Relaxed structures: CuInGeS4

One point defect at a time was put into CuInGeS4: S-on-Ge antisite; Cu-on-Ge antisite. The perfect cell has 35 atoms. Its lattice was held, and the atoms relaxed.

A neutral S-on-Ge antisite in CuInGeS4 (I-4), 35-atom cell, relaxed in PBE (GPAW):
{"group": "C2", "cell": {"a": 17.802, "b": 10.229, "c": 12.588, "beta": 135.0}, "sites": [["Cu", "2b", 0, 0.4028, 0.5], ["Cu", "4c", 0.0995, 0.8992, 0.8971], ["Cu", "4c", 0.192, 0.4015, 0.2997], ["Ge", "4c", 0.0992, 0.6523, 0.4027], ["Ge", "4c", 0.2027, 0.1491, 0.8026], ["In", "2b", 0, 0.9009, 0.5], ["In", "4c", 0.0921, 0.398, 0.8902], ["In", "4c", 0.2009, 0.8978, 0.3049], ["S", "2a", 0, 0.1432, 0], ["S", "4c", 0.0435, 0.7647, 0.2021], ["S", "4c", 0.0443, 0.5397, 0.6849], ["S", "4c", 0.0585, 0.0357, 0.7145], ["S", "4c", 0.0672, 0.2651, 0.2372], ["S", "4c", 0.1314, 0.0294, 0.0765], ["S", "4c", 0.1434, 0.2671, 0.6021], ["S", "4c", 0.1568, 0.5292, 0.1135], ["S", "4c", 0.1588, 0.7724, 0.5999], ["S", "4c", 0.2433, 0.5408, 0.4882], ["S", "4c", 0.2448, 0.7697, 0.0038]]}

A neutral Cu-on-Ge antisite in CuInGeS4 (I-4), 35-atom cell, spin-polarized, relaxed in PBE (GPAW):
{"group": "I-4", "cell": {"a": 12.588, "c": 10.229}, "sites": [["Cu", "2b", 0, 0, 0.5], ["Cu", "2c", 0, 0.5, 0.25], ["Cu", "8g", 0.1049, 0.8025, 0.7539], ["Ge", "8g", 0.1007, 0.3022, 0.9996], ["In", "2d", 0, 0.5, 0.75], ["In", "8g", 0.0924, 0.8013, 0.2502], ["S", "8g", 0.0428, 0.6416, 0.1135], ["S", "8g", 0.0435, 0.1604, 0.8841], ["S", "8g", 0.0571, 0.6586, 0.6187], ["S", "8g", 0.0599, 0.1392, 0.3804], ["S", "8g", 0.244, 0.2479, 0.1158]]}
